Relaxed structures: AgCu15Al4

The amount of Cd in AgCu15Al4 was varied, by putting it in place of one Al atom (site 1 of 2) in cells of 40 and 20 atoms. In each cell the atoms and the lattice relaxed.

AgCu15Al4 (P4/mmm), relaxed in PBEsol:
{"group": "P4/mmm", "cell": {"a": 3.635, "c": 18.359}, "sites": [["Ag", "1c", 0.5, 0.5, 0], ["Al", "2h", 0.5, 0.5, 0.202], ["Al", "2h", 0.5, 0.5, 0.4011], ["Cu", "1a", 0, 0, 0], ["Cu", "2e", 0, 0.5, 0.5], ["Cu", "2g", 0, 0, 0.2036], ["Cu", "2g", 0, 0, 0.4005], ["Cu", "4i", 0, 0.5, 0.1047], ["Cu", "4i", 0, 0.5, 0.3018]]}

AgCu15Al4 (P4/mmm), relaxed in r2SCAN+D4:
{"group": "P4/mmm", "cell": {"a": 3.631, "c": 18.339}, "sites": [["Ag", "1c", 0.5, 0.5, 0], ["Al", "2h", 0.5, 0.5, 0.2026], ["Al", "2h", 0.5, 0.5, 0.4013], ["Cu", "1a", 0, 0, 0], ["Cu", "2e", 0, 0.5, 0.5], ["Cu", "2g", 0, 0, 0.2039], ["Cu", "2g", 0, 0, 0.4007], ["Cu", "4i", 0, 0.5, 0.1053], ["Cu", "4i", 0, 0.5, 0.3021]]}

AgCu15Al4 (P4/mmm), relaxed in HSE06:
{"group": "P4/mmm", "cell": {"a": 3.687, "c": 18.664}, "sites": [["Ag", "1c", 0.5, 0.5, 0], ["Al", "2h", 0.5, 0.5, 0.2024], ["Al", "2h", 0.5, 0.5, 0.4015], ["Cu", "1a", 0, 0, 0], ["Cu", "2e", 0, 0.5, 0.5], ["Cu", "2g", 0, 0, 0.2041], ["Cu", "2g", 0, 0, 0.4007], ["Cu", "4i", 0, 0.5, 0.1053], ["Cu", "4i", 0, 0.5, 0.3022]]}

Cd substituting for Al (site 1 of 2) in AgCu15Al4 (P4/mmm), 12.5% Cd, relaxed in r2SCAN:
{"group": "I4mm", "cell": {"a": 5.229, "c": 36.278}, "sites": [["Ag", "2a", 0, 0, 0.4975], ["Ag", "2a", 0, 0, 0.9997], ["Al", "2a", 0, 0, 0.2014], ["Al", "2a", 0, 0, 0.2999], ["Al", "2a", 0, 0, 0.3982], ["Al", "2a", 0, 0, 0.6016], ["Al", "2a", 0, 0, 0.7027], ["Al", "2a", 0, 0, 0.7998], ["Al", "2a", 0, 0, 0.8977], ["Cd", "2a", 0, 0, 0.1014], ["Cu", "4b", 0, 0.5, 0.1021], ["Cu", "4b", 0, 0.5, 0.2021], ["Cu", "4b", 0, 0.5, 0.2999], ["Cu", "4b", 0, 0.5, 0.3973], ["Cu", "4b", 0, 0.5, 0.4986], ["Cu", "8c", 0.2432, 0.2432, 0.5508], ["Cu", "8c", 0.2448, 0.2448, 0.6534], ["Cu", "8c", 0.2484, 0.2484, 0.9461], ["Cu", "8c", 0.2493, 0.2493, 0.251], ["Cu", "8c", 0.2498, 0.2498, 0.3487]]}

Cd substituting for Al (site 1 of 2) in AgCu15Al4 (P4/mmm), 12.5% Cd, relaxed in PBEsol:
{"group": "I4mm", "cell": {"a": 5.206, "c": 36.194}, "sites": [["Ag", "2a", 0, 0, 0.4978], ["Ag", "2a", 0, 0, 0.9997], ["Al", "2a", 0, 0, 0.2013], ["Al", "2a", 0, 0, 0.2999], ["Al", "2a", 0, 0, 0.3985], ["Al", "2a", 0, 0, 0.6013], ["Al", "2a", 0, 0, 0.7024], ["Al", "2a", 0, 0, 0.7999], ["Al", "2a", 0, 0, 0.8981], ["Cd", "2a", 0, 0, 0.1011], ["Cu", "4b", 0, 0.5, 0.1019], ["Cu", "4b", 0, 0.5, 0.2019], ["Cu", "4b", 0, 0.5, 0.3], ["Cu", "4b", 0, 0.5, 0.3976], ["Cu", "4b", 0, 0.5, 0.4987], ["Cu", "8c", 0.2438, 0.2438, 0.5506], ["Cu", "8c", 0.2452, 0.2452, 0.653], ["Cu", "8c", 0.2485, 0.2485, 0.9465], ["Cu", "8c", 0.2495, 0.2495, 0.2509], ["Cu", "8c", 0.2498, 0.2498, 0.3489]]}

Cd substituting for Al (site 1 of 2) in AgCu15Al4 (P4/mmm), 12.5% Cd, relaxed in r2SCAN+D4:
{"group": "I4mm", "cell": {"a": 5.206, "c": 36.12}, "sites": [["Ag", "2a", 0, 0, 0.4975], ["Ag", "2a", 0, 0, 0.9996], ["Al", "2a", 0, 0, 0.2014], ["Al", "2a", 0, 0, 0.2999], ["Al", "2a", 0, 0, 0.3982], ["Al", "2a", 0, 0, 0.6016], ["Al", "2a", 0, 0, 0.7027], ["Al", "2a", 0, 0, 0.7998], ["Al", "2a", 0, 0, 0.8977], ["Cd", "2a", 0, 0, 0.1014], ["Cu", "4b", 0, 0.5, 0.1021], ["Cu", "4b", 0, 0.5, 0.2021], ["Cu", "4b", 0, 0.5, 0.2999], ["Cu", "4b", 0, 0.5, 0.3974], ["Cu", "4b", 0, 0.5, 0.4986], ["Cu", "8c", 0.2434, 0.2434, 0.5508], ["Cu", "8c", 0.2449, 0.2449, 0.6533], ["Cu", "8c", 0.2484, 0.2484, 0.9462], ["Cu", "8c", 0.2493, 0.2493, 0.251], ["Cu", "8c", 0.2498, 0.2498, 0.3487]]}

Cd substituting for Al (site 1 of 2) in AgCu15Al4 (P4/mmm), 25% Cd, relaxed in r2SCAN:
20
Lattice="3.6887 0 0 0 3.6887 0 0 0 18.4335" pbc="T T T"
Cu 1.844 0 1.79
Cu 0 1.844 1.79
Cd 1.844 1.844 3.736
Cu 0 0 3.762
Cu 1.844 0 5.719
Cu 0 1.844 5.719
Cu 0 0 7.5
Al 1.844 1.844 7.491
Cu 1.844 0 9.289
Cu 0 1.844 9.289
Cu 0 0 11.077
Al 1.844 1.844 11.074
Cu 1.844 0 12.862
Cu 0 1.844 12.862
Cu 0 0 14.64
Al 1.844 1.844 14.665
Cu 1.844 0 16.42
Cu 0 1.844 16.42
Cu 0 0 18.33
Ag 1.844 1.844 18.332

Cd substituting for Al (site 1 of 2) in AgCu15Al4 (P4/mmm), 25% Cd, relaxed in PBEsol:
20
Lattice="3.6726 0 0 0 3.6726 0 0 0 18.3728" pbc="T T T"
Cu 1.836 0 1.784
Cu 0 1.836 1.784
Cu 0 0 3.741
Cd 1.836 1.836 3.715
Cu 1.836 0 5.683
Cu 0 1.836 5.683
Cu 0 0 7.463
Al 1.836 1.836 7.453
Cu 1.836 0 9.252
Cu 0 1.836 9.252
Cu 0 0 11.041
Al 1.836 1.836 11.037
Cu 1.836 0 12.826
Cu 0 1.836 12.826
Cu 0 0 14.603
Al 1.836 1.836 14.63
Cu 1.836 0 16.384
Cu 0 1.836 16.384
Cu 0 0 18.278
Ag 1.836 1.836 18.282

Cd substituting for Al (site 1 of 2) in AgCu15Al4 (P4/mmm), 25% Cd, relaxed in r2SCAN+D4:
20
Lattice="3.6726 0 0 0 3.6726 0 0 0 18.3463" pbc="T T T"
Cu 1.836 0 1.783
Cu 0 1.836 1.783
Cu 0 0 3.743
Cd 1.836 1.836 3.718
Cu 1.836 0 5.689
Cu 0 1.836 5.689
Cu 0 0 7.463
Al 1.836 1.836 7.454
Cu 1.836 0 9.245
Cu 0 1.836 9.245
Cu 0 0 11.025
Al 1.836 1.836 11.022
Cu 1.836 0 12.802
Cu 0 1.836 12.802
Cu 0 0 14.572
Al 1.836 1.836 14.596
Cu 1.836 0 16.344
Cu 0 1.836 16.344
Cu 0 0 18.244
Ag 1.836 1.836 18.247

Cd substituting for Al (site 1 of 2) in AgCu15Al4 (P4/mmm), 25% Cd, relaxed in HSE06:
20
Lattice="3.7213 0 0 0 3.7213 0 0 0 18.7904" pbc="T T T"
Cu 1.861 0 1.821
Cu 0 1.861 1.821
Cd 1.861 1.861 3.814
Cu 0 0 3.862
Cu 1.861 0 5.841
Cu 0 1.861 5.841
Al 1.861 1.861 7.646
Cu 0 0 7.654
Cu 1.861 0 9.476
Cu 0 1.861 9.476
Cu 0 0 11.293
Al 1.861 1.861 11.287
Cu 1.861 0 13.106
Cu 0 1.861 13.106
Cu 0 0 14.91
Al 1.861 1.861 14.943
Cu 1.861 0 16.727
Cu 0 1.861 16.727
Cu 0 0 18.665
Ag 1.861 1.861 18.68
